Crystal record: LiScAl6 (Fm-3m)

LiScAl6 was derived from ScAl3 (Pm-3m) by replacing 50% of the Sc by Li in an ordered pattern.

How was it computed?
Structure relaxed by PBEsol in the program Quantum ESPRESSO. Relaxed separately: the machine-learned potential PET-OMAD-S.

Computing times, on virtual CPUs of a shared server
Method | k-points | One run
PBEsol (Quantum ESPRESSO) | 9×9×9 | 92 s on 1 CPU
MS2 (GPAW) | 9×9×9 | not given
PET-OMAD-S | n/a | under 1 s on 1 CPU
One run is the wall time to compute the 8-atom cell from scratch, at fixed geometry with those k-points, plus any analysis of its bands, orbitals and charges, which differs between methods.

PBEsol: This metal's shear constants change too much with the k-mesh or smearing to give. The thermal expansion is from quasi-harmonic theory to first order, for the perfect crystal. Against 85 measured crystals, PBEsol's mean coefficient was typically 8% off in insulators and 12% in metals, mostly too low, and one time in ten a quarter off or more. The phonons were computed in supercells, with k-meshes of their own and a smearing of 0.3 eV. The learned potential's expansion is only a rough guide: typically 10% off PBEsol's, and at times a third or more. A metal's electrons add a small part, which the learned potential leaves out. The heat capacity is that of harmonic phonons and any free electrons at the static lattice, with the work of expansion. Against 97 measured crystals, PBEsol's heat capacity was typically 1.5% off, and one time in ten 5% or more.

What does the calculation predict?
Formation energy (eV/atom): PBEsol gives −0.286, PET-OMAD-S gives −0.280
Volume per atom (Å³): PBEsol gives 16.51, PET-OMAD-S gives 16.57
Mean linear thermal expansion coefficient at 300 K (10⁻⁶/K): PBEsol gives 14.9, PET-OMAD-S gives 15.7
Heat capacity at constant pressure at 300 K (J/(K·mol of atoms)): PBEsol gives 23.0, PET-OMAD-S gives 22.8

It has no band gap in PBEsol.

What is known of its stability?
At 0 K, PBEsol finds no imaginary vibration at the zone centre. Its PBEsol energy of mixing from ScAl3 and LiAl3 in the Pm-3m structure is +5 meV/atom.

Where are the atoms?
data_LiScAl6
_symmetry_space_group_name_H-M 'Fm-3m'
_symmetry_Int_Tables_number 225
_cell_length_a 8.083
_cell_length_b 8.083
_cell_length_c 8.083
_cell_angle_alpha 90
_cell_angle_beta 90
_cell_angle_gamma 90
loop_
_atom_site_label
_atom_site_fract_x
_atom_site_fract_y
_atom_site_fract_z
Al1 0 0.25 0.25
Li1 0 0 0
Sc1 0 0 0.5